Relaxed structures: In2Al4As5Sb

Biaxial strain was applied to In2Al4As5Sb in the (0001) plane. Positive strain is tensile. Indices refer to the conventional cell of the ordered crystal (P3m1). The atoms and the rest of the lattice relaxed, so that the only stress is the imposed one.

In2Al4As5Sb (P3m1), relaxed in PBEsol (VASP):
{"group": "P3m1", "cell": {"a": 4.156, "c": 20.564}, "sites": [["Al", "1b", "1/3", "2/3", 0.3314], ["Al", "1b", "1/3", "2/3", 0.6635], ["Al", "1b", "1/3", "2/3", 0.9996], ["Al", "1c", "2/3", "1/3", 0.8428], ["As", "1b", "1/3", "2/3", 0.1192], ["As", "1b", "1/3", "2/3", 0.4512], ["As", "1c", "2/3", "1/3", 0.2952], ["As", "1c", "2/3", "1/3", 0.6273], ["As", "1c", "2/3", "1/3", 0.963], ["In", "1c", "2/3", "1/3", 0.1669], ["In", "1c", "2/3", "1/3", 0.4989], ["Sb", "1b", "1/3", "2/3", 0.7932]]}

In2Al4As5Sb (P3m1), relaxed in rSCAN (VASP):
{"group": "P3m1", "cell": {"a": 4.16, "c": 20.603}, "sites": [["Al", "1b", "1/3", "2/3", 0.3316], ["Al", "1b", "1/3", "2/3", 0.6638], ["Al", "1b", "1/3", "2/3", 0.9997], ["Al", "1c", "2/3", "1/3", 0.843], ["As", "1b", "1/3", "2/3", 0.1188], ["As", "1b", "1/3", "2/3", 0.4509], ["As", "1c", "2/3", "1/3", 0.2952], ["As", "1c", "2/3", "1/3", 0.6274], ["As", "1c", "2/3", "1/3", 0.9628], ["In", "1c", "2/3", "1/3", 0.1666], ["In", "1c", "2/3", "1/3", 0.4988], ["Sb", "1b", "1/3", "2/3", 0.7935]]}

In2Al4As5Sb (P3m1), -0.5% biaxial strain in the (0001) plane, relaxed in HSE06 (VASP):
{"group": "P3m1", "cell": {"a": 4.139, "c": 20.616}, "sites": [["Al", "1b", "1/3", "2/3", 0.3317], ["Al", "1b", "1/3", "2/3", 0.664], ["Al", "1b", "1/3", "2/3", 0.9996], ["Al", "1c", "2/3", "1/3", 0.8429], ["As", "1b", "1/3", "2/3", 0.1187], ["As", "1b", "1/3", "2/3", 0.451], ["As", "1c", "2/3", "1/3", 0.295], ["As", "1c", "2/3", "1/3", 0.6273], ["As", "1c", "2/3", "1/3", 0.9626], ["In", "1c", "2/3", "1/3", 0.1668], ["In", "1c", "2/3", "1/3", 0.4991], ["Sb", "1b", "1/3", "2/3", 0.7933]]}

In2Al4As5Sb (P3m1), -0.5% biaxial strain in the (0001) plane, relaxed in PBEsol (VASP):
{"group": "P3m1", "cell": {"a": 4.135, "c": 20.616}, "sites": [["Al", "1b", "1/3", "2/3", 0.3316], ["Al", "1b", "1/3", "2/3", 0.6637], ["Al", "1b", "1/3", "2/3", 0.9997], ["Al", "1c", "2/3", "1/3", 0.843], ["As", "1b", "1/3", "2/3", 0.1189], ["As", "1b", "1/3", "2/3", 0.4509], ["As", "1c", "2/3", "1/3", 0.295], ["As", "1c", "2/3", "1/3", 0.6272], ["As", "1c", "2/3", "1/3", 0.9628], ["In", "1c", "2/3", "1/3", 0.1671], ["In", "1c", "2/3", "1/3", 0.4992], ["Sb", "1b", "1/3", "2/3", 0.7929]]}

In2Al4As5Sb (P3m1), -0.5% biaxial strain in the (0001) plane, relaxed in r2SCAN (VASP):
{"group": "P3m1", "cell": {"a": 4.139, "c": 20.652}, "sites": [["Al", "1b", "1/3", "2/3", 0.3317], ["Al", "1b", "1/3", "2/3", 0.6639], ["Al", "1b", "1/3", "2/3", 0.9998], ["Al", "1c", "2/3", "1/3", 0.8432], ["As", "1b", "1/3", "2/3", 0.1186], ["As", "1b", "1/3", "2/3", 0.4506], ["As", "1c", "2/3", "1/3", 0.2951], ["As", "1c", "2/3", "1/3", 0.6273], ["As", "1c", "2/3", "1/3", 0.9626], ["In", "1c", "2/3", "1/3", 0.167], ["In", "1c", "2/3", "1/3", 0.4991], ["Sb", "1b", "1/3", "2/3", 0.7932]]}

In2Al4As5Sb (P3m1), +0.5% biaxial strain in the (0001) plane, relaxed in HSE06 (VASP):
{"group": "P3m1", "cell": {"a": 4.18, "c": 20.52}, "sites": [["Al", "1b", "1/3", "2/3", 0.3315], ["Al", "1b", "1/3", "2/3", 0.6637], ["Al", "1b", "1/3", "2/3", 0.9994], ["Al", "1c", "2/3", "1/3", 0.8425], ["As", "1b", "1/3", "2/3", 0.1192], ["As", "1b", "1/3", "2/3", 0.4514], ["As", "1c", "2/3", "1/3", 0.2953], ["As", "1c", "2/3", "1/3", 0.6276], ["As", "1c", "2/3", "1/3", 0.9628], ["In", "1c", "2/3", "1/3", 0.1663], ["In", "1c", "2/3", "1/3", 0.4985], ["Sb", "1b", "1/3", "2/3", 0.7938]]}

In2Al4As5Sb (P3m1), +0.5% biaxial strain in the (0001) plane, relaxed in PBEsol (VASP):
{"group": "P3m1", "cell": {"a": 4.177, "c": 20.511}, "sites": [["Al", "1b", "1/3", "2/3", 0.3313], ["Al", "1b", "1/3", "2/3", 0.6633], ["Al", "1b", "1/3", "2/3", 0.9994], ["Al", "1c", "2/3", "1/3", 0.8426], ["As", "1b", "1/3", "2/3", 0.1194], ["As", "1b", "1/3", "2/3", 0.4514], ["As", "1c", "2/3", "1/3", 0.2954], ["As", "1c", "2/3", "1/3", 0.6275], ["As", "1c", "2/3", "1/3", 0.9631], ["In", "1c", "2/3", "1/3", 0.1666], ["In", "1c", "2/3", "1/3", 0.4986], ["Sb", "1b", "1/3", "2/3", 0.7934]]}

In2Al4As5Sb (P3m1), +0.5% biaxial strain in the (0001) plane, relaxed in r2SCAN (VASP):
{"group": "P3m1", "cell": {"a": 4.181, "c": 20.56}, "sites": [["Al", "1b", "1/3", "2/3", 0.3315], ["Al", "1b", "1/3", "2/3", 0.6636], ["Al", "1b", "1/3", "2/3", 0.9996], ["Al", "1c", "2/3", "1/3", 0.8427], ["As", "1b", "1/3", "2/3", 0.119], ["As", "1b", "1/3", "2/3", 0.4511], ["As", "1c", "2/3", "1/3", 0.2954], ["As", "1c", "2/3", "1/3", 0.6276], ["As", "1c", "2/3", "1/3", 0.9629], ["In", "1c", "2/3", "1/3", 0.1665], ["In", "1c", "2/3", "1/3", 0.4985], ["Sb", "1b", "1/3", "2/3", 0.7936]]}

In2Al4As5Sb (P3m1), +1% biaxial strain in the (0001) plane, relaxed in HSE06 (VASP):
{"group": "P3m1", "cell": {"a": 4.201, "c": 20.474}, "sites": [["Al", "1b", "1/3", "2/3", 0.3314], ["Al", "1b", "1/3", "2/3", 0.6635], ["Al", "1b", "1/3", "2/3", 0.9993], ["Al", "1c", "2/3", "1/3", 0.8423], ["As", "1b", "1/3", "2/3", 0.1194], ["As", "1b", "1/3", "2/3", 0.4516], ["As", "1c", "2/3", "1/3", 0.2955], ["As", "1c", "2/3", "1/3", 0.6277], ["As", "1c", "2/3", "1/3", 0.963], ["In", "1c", "2/3", "1/3", 0.1661], ["In", "1c", "2/3", "1/3", 0.4983], ["Sb", "1b", "1/3", "2/3", 0.794]]}

In2Al4As5Sb (P3m1), +1% biaxial strain in the (0001) plane, relaxed in PBEsol (VASP):
{"group": "P3m1", "cell": {"a": 4.198, "c": 20.462}, "sites": [["Al", "1b", "1/3", "2/3", 0.3311], ["Al", "1b", "1/3", "2/3", 0.6632], ["Al", "1b", "1/3", "2/3", 0.9993], ["Al", "1c", "2/3", "1/3", 0.8424], ["As", "1b", "1/3", "2/3", 0.1196], ["As", "1b", "1/3", "2/3", 0.4516], ["As", "1c", "2/3", "1/3", 0.2956], ["As", "1c", "2/3", "1/3", 0.6276], ["As", "1c", "2/3", "1/3", 0.9633], ["In", "1c", "2/3", "1/3", 0.1664], ["In", "1c", "2/3", "1/3", 0.4983], ["Sb", "1b", "1/3", "2/3", 0.7936]]}

In2Al4As5Sb (P3m1), +1% biaxial strain in the (0001) plane, relaxed in r2SCAN (VASP):
{"group": "P3m1", "cell": {"a": 4.202, "c": 20.515}, "sites": [["Al", "1b", "1/3", "2/3", 0.3314], ["Al", "1b", "1/3", "2/3", 0.6634], ["Al", "1b", "1/3", "2/3", 0.9995], ["Al", "1c", "2/3", "1/3", 0.8425], ["As", "1b", "1/3", "2/3", 0.1193], ["As", "1b", "1/3", "2/3", 0.4513], ["As", "1c", "2/3", "1/3", 0.2956], ["As", "1c", "2/3", "1/3", 0.6277], ["As", "1c", "2/3", "1/3", 0.9631], ["In", "1c", "2/3", "1/3", 0.1663], ["In", "1c", "2/3", "1/3", 0.4983], ["Sb", "1b", "1/3", "2/3", 0.7938]]}

In2Al4As5Sb (P3m1), +1% biaxial strain in the (0001) plane, relaxed in rSCAN (VASP):
{"group": "P3m1", "cell": {"a": 4.201, "c": 20.514}, "sites": [["Al", "1b", "1/3", "2/3", 0.3314], ["Al", "1b", "1/3", "2/3", 0.6636], ["Al", "1b", "1/3", "2/3", 0.9994], ["Al", "1c", "2/3", "1/3", 0.8425], ["As", "1b", "1/3", "2/3", 0.1192], ["As", "1b", "1/3", "2/3", 0.4513], ["As", "1c", "2/3", "1/3", 0.2954], ["As", "1c", "2/3", "1/3", 0.6278], ["As", "1c", "2/3", "1/3", 0.963], ["In", "1c", "2/3", "1/3", 0.1661], ["In", "1c", "2/3", "1/3", 0.4985], ["Sb", "1b", "1/3", "2/3", 0.7939]]}

In2Al4As5Sb (P3m1), +1% biaxial strain in the (0001) plane, other dimensions held, relaxed in HSE06 (VASP):
{"group": "P3m1", "cell": {"a": 4.201, "c": 20.567}, "sites": [["Al", "1b", "1/3", "2/3", 0.3315], ["Al", "1b", "1/3", "2/3", 0.6637], ["Al", "1b", "1/3", "2/3", 0.9994], ["Al", "1c", "2/3", "1/3", 0.8424], ["As", "1b", "1/3", "2/3", 0.1193], ["As", "1b", "1/3", "2/3", 0.4515], ["As", "1c", "2/3", "1/3", 0.2953], ["As", "1c", "2/3", "1/3", 0.6276], ["As", "1c", "2/3", "1/3", 0.9629], ["In", "1c", "2/3", "1/3", 0.1662], ["In", "1c", "2/3", "1/3", 0.4984], ["Sb", "1b", "1/3", "2/3", 0.7939]]}

In2Al4As5Sb (P3m1), +1% biaxial strain in the (0001) plane, other dimensions held, relaxed in PBEsol (VASP):
{"group": "P3m1", "cell": {"a": 4.198, "c": 20.563}, "sites": [["Al", "1b", "1/3", "2/3", 0.3313], ["Al", "1b", "1/3", "2/3", 0.6633], ["Al", "1b", "1/3", "2/3", 0.9994], ["Al", "1c", "2/3", "1/3", 0.8425], ["As", "1b", "1/3", "2/3", 0.1195], ["As", "1b", "1/3", "2/3", 0.4515], ["As", "1c", "2/3", "1/3", 0.2954], ["As", "1c", "2/3", "1/3", 0.6275], ["As", "1c", "2/3", "1/3", 0.9631], ["In", "1c", "2/3", "1/3", 0.1665], ["In", "1c", "2/3", "1/3", 0.4985], ["Sb", "1b", "1/3", "2/3", 0.7936]]}

In2Al4As5Sb (P3m1), +1% biaxial strain in the (0001) plane, other dimensions held, relaxed in r2SCAN (VASP):
{"group": "P3m1", "cell": {"a": 4.202, "c": 20.606}, "sites": [["Al", "1b", "1/3", "2/3", 0.3315], ["Al", "1b", "1/3", "2/3", 0.6636], ["Al", "1b", "1/3", "2/3", 0.9996], ["Al", "1c", "2/3", "1/3", 0.8426], ["As", "1b", "1/3", "2/3", 0.1192], ["As", "1b", "1/3", "2/3", 0.4512], ["As", "1c", "2/3", "1/3", 0.2954], ["As", "1c", "2/3", "1/3", 0.6276], ["As", "1c", "2/3", "1/3", 0.9629], ["In", "1c", "2/3", "1/3", 0.1663], ["In", "1c", "2/3", "1/3", 0.4984], ["Sb", "1b", "1/3", "2/3", 0.7938]]}
